Crystal record: Cu2CdTiSe4 (I-42m)

This crystal was built from Cu2CdSnSe4 (I-42m) by replacing Sn by Ti.

Method
The geometry is from r2SCAN (VASP, 500 eV cutoff) under symmetry constraints. Single-point runs followed with LAK (VASP) and PBE (GPAW). Values from the machine-learned potential SevenNet-l3i5 follow a separate relaxation.

Computing times, on virtual CPUs of a shared server
Method | k-points | One run
r2SCAN (VASP) | 6×6×6 | not given
r2SCAN (GPAW) | 6×6×6 | 2.8 min on 6 CPUs
PBE (GPAW) | 6×6×6 | 2.3 min on 2 CPUs
LAK (VASP) | 6×6×6 | not given
SevenNet-l3i5 | n/a | under 1 s on 1 CPU
One run is the wall time to compute the 8-atom cell from scratch, at fixed geometry with those k-points, plus any analysis of its bands, orbitals and charges, which differs between methods.

Structure
Tetragonal, I-42m (No. 121), with a = 5.771 Å, c = 11.207 Å
Cu 4d (0, 1/2, 1/4)
Se 8i (0.232, 0.232, 0.3657)
Cd 2a (0, 0, 0)
Ti 2b (0, 0, 1/2)

Ti has 4 Se at 2.42 Å; Cd has 4 Se at 2.65 Å; Cu has 4 Se at 2.42 Å.

Stability
At 0 K, r2SCAN finds no imaginary vibration at the zone centre.

Properties
Band gap (eV): r2SCAN gives 0.73, LAK gives 0.82, PBE gives 0.52
Formation energy (eV/atom): r2SCAN gives −0.701, SevenNet-l3i5 gives −0.563
Volume per atom (Å³): r2SCAN gives 23.33, SevenNet-l3i5 gives 24.23
Bulk modulus (GPa): r2SCAN gives 65, SevenNet-l3i5 gives 56
Harmonic-mean electron mass (m_e): r2SCAN gives 0.862
Shear modulus (GPa): r2SCAN gives 17, SevenNet-l3i5 gives 14
Debye temperature from elasticity (K): r2SCAN gives 210, SevenNet-l3i5 gives 193
Highest TO phonon at Γ (cm⁻¹): r2SCAN gives 326, SevenNet-l3i5 gives 305

In r2SCAN the gap is indirect; the valence edge is mainly Cu d and Se p; the conduction edge is mainly Ti d.